Relaxed structures: Al3InSb4

In Al3InSb4, every Sb atom was replaced by N or P. Each began in the structure of Al3InSb4, and the atoms and the lattice relaxed within its symmetry.

Al3InP4 (Pm-3m), relaxed in PBEsol (Quantum ESPRESSO):
{"group": "Pm-3m", "cell": {"a": 5.161}, "sites": [["Al", "3c", 0, 0.5, 0.5], ["In", "1a", 0, 0, 0], ["P", "1b", 0.5, 0.5, 0.5], ["P", "3d", 0, 0, 0.5]]}
